Relaxed structures: SiS2

In SiS2, a fraction x of the S atoms was replaced by Se. Every composition used one cell of 6 atoms with 4 of these sites, and the atoms and the lattice relaxed.

Si2SeS3 (C2), relaxed in PBEsol (GPAW):
{"group": "C2", "cell": {"a": 10.271, "b": 5.525, "c": 5.629, "beta": 121.77}, "sites": [["S", "2b", 0, 0.8956, 0.5], ["S", "4c", 0.2495, 0.3723, 0.721], ["Se", "2a", 0, 0.3673, 0], ["Si", "4c", 0.1268, 0.1213, 0.3814]]}

SiSeS (I212121), relaxed in PBEsol (GPAW):
{"group": "I2_12_12_1", "cell": {"a": 5.544, "b": 5.738, "c": 8.878}, "sites": [["S", "4b", 0.25, 0.0323, 0.5], ["Se", "4a", 0.2458, 0.5, 0.75], ["Si", "4c", 0, 0.25, 0.6212]]}

Si2Se3S (C2), relaxed in PBEsol (GPAW):
{"group": "C2", "cell": {"a": 10.518, "b": 5.773, "c": 5.68, "beta": 121.59}, "sites": [["S", "2a", 0, 0.6544, 0], ["Se", "2b", 0, 0.108, 0.5], ["Se", "4c", 0.2493, 0.6227, 0.7588], ["Si", "4c", 0.123, 0.8711, 0.8789]]}
